Relaxed structures: La2Pt3GaSi4

One point defect at a time was put into La2Pt3GaSi4: Si vacancy (site 1 of 3); Si vacancy (site 2 of 3). The perfect cell has 30 atoms. Its lattice was held, and the atoms relaxed.

La2Pt3GaSi4 (P-4m2), relaxed in r2SCAN:
{"group": "P-4m2", "cell": {"a": 4.281, "c": 10.033}, "sites": [["Ga", "1b", 0.5, 0.5, 0], ["La", "2g", 0, 0.5, 0.7462], ["Pt", "1a", 0, 0, 0], ["Pt", "2g", 0, 0.5, 0.3819], ["Si", "1c", 0.5, 0.5, 0.5], ["Si", "1d", 0, 0, 0.5], ["Si", "2g", 0, 0.5, 0.1378]]}

La2Pt3GaSi4 (P-4m2), relaxed in PBEsol:
{"group": "P-4m2", "cell": {"a": 4.252, "c": 9.958}, "sites": [["Ga", "1b", 0.5, 0.5, 0], ["La", "2g", 0, 0.5, 0.7462], ["Pt", "1a", 0, 0, 0], ["Pt", "2g", 0, 0.5, 0.3813], ["Si", "1c", 0.5, 0.5, 0.5], ["Si", "1d", 0, 0, 0.5], ["Si", "2g", 0, 0.5, 0.1382]]}

A neutral Si vacancy (site 1 of 3) in La2Pt3GaSi4 (P-4m2), 30-atom cell, relaxed in r2SCAN:
{"group": "C222", "cell": {"a": 6.055, "b": 18.164, "c": 10.033}, "sites": [["Ga", "2a", 0, 0, 0], ["Ga", "4g", 0, 0.3366, 0], ["La", "4k", 0.25, 0.25, 0.2521], ["La", "8l", 0.2493, 0.0829, 0.7414], ["Pt", "2b", 0, 0.5, 0], ["Pt", "4g", 0, 0.1647, 0], ["Pt", "4k", 0.25, 0.25, 0.6203], ["Pt", "8l", 0.2478, 0.416, 0.382], ["Si", "2c", 0, 0.5, 0.5], ["Si", "4h", 0, 0.1649, 0.5], ["Si", "4h", 0, 0.3303, 0.5], ["Si", "4k", 0.25, 0.25, 0.8643], ["Si", "8l", 0.2482, 0.0819, 0.1405]]}

A neutral Si vacancy (site 1 of 3) in La2Pt3GaSi4 (P-4m2), 30-atom cell, relaxed in PBEsol:
{"group": "C222", "cell": {"a": 6.014, "b": 18.041, "c": 9.958}, "sites": [["Ga", "2a", 0, 0, 0], ["Ga", "4g", 0, 0.3366, 0], ["La", "4k", 0.25, 0.25, 0.2528], ["La", "8l", 0.2493, 0.4169, 0.7423], ["Pt", "2b", 0, 0.5, 0], ["Pt", "4g", 0, 0.1651, 0], ["Pt", "4k", 0.25, 0.25, 0.6203], ["Pt", "8l", 0.2483, 0.0828, 0.3833], ["Si", "2c", 0, 0.5, 0.5], ["Si", "4h", 0, 0.1653, 0.5], ["Si", "4h", 0, 0.3316, 0.5], ["Si", "4k", 0.25, 0.25, 0.8638], ["Si", "8l", 0.2476, 0.082, 0.1417]]}

A neutral Si vacancy (site 2 of 3) in La2Pt3GaSi4 (P-4m2), 30-atom cell, relaxed in r2SCAN:
{"group": "C222", "cell": {"a": 6.055, "b": 18.164, "c": 10.033}, "sites": [["Ga", "2b", 0, 0.5, 0], ["Ga", "4g", 0, 0.1642, 0], ["La", "4k", 0.25, 0.25, 0.7486], ["La", "8l", 0.2487, 0.0827, 0.2573], ["Pt", "2a", 0, 0, 0], ["Pt", "4g", 0, 0.3353, 0], ["Pt", "4k", 0.25, 0.25, 0.3797], ["Pt", "8l", 0.2467, 0.4159, 0.6181], ["Si", "2c", 0, 0.5, 0.5], ["Si", "4h", 0, 0.1643, 0.5], ["Si", "4h", 0, 0.3306, 0.5], ["Si", "4k", 0.25, 0.25, 0.1364], ["Si", "8l", 0.249, 0.4174, 0.8597]]}

A neutral Si vacancy (site 2 of 3) in La2Pt3GaSi4 (P-4m2), 30-atom cell, relaxed in PBEsol:
{"group": "C222", "cell": {"a": 6.014, "b": 18.041, "c": 9.958}, "sites": [["Ga", "2b", 0, 0.5, 0], ["Ga", "4g", 0, 0.1643, 0], ["La", "4k", 0.25, 0.25, 0.748], ["La", "8l", 0.2496, 0.0828, 0.2565], ["Pt", "2a", 0, 0, 0], ["Pt", "4g", 0, 0.3352, 0], ["Pt", "4k", 0.25, 0.25, 0.3798], ["Pt", "8l", 0.2495, 0.0829, 0.6169], ["Si", "2c", 0, 0.5, 0.5], ["Si", "4h", 0, 0.1648, 0.5], ["Si", "4h", 0, 0.3318, 0.5], ["Si", "4k", 0.25, 0.25, 0.137], ["Si", "8l", 0.2495, 0.4174, 0.8586]]}
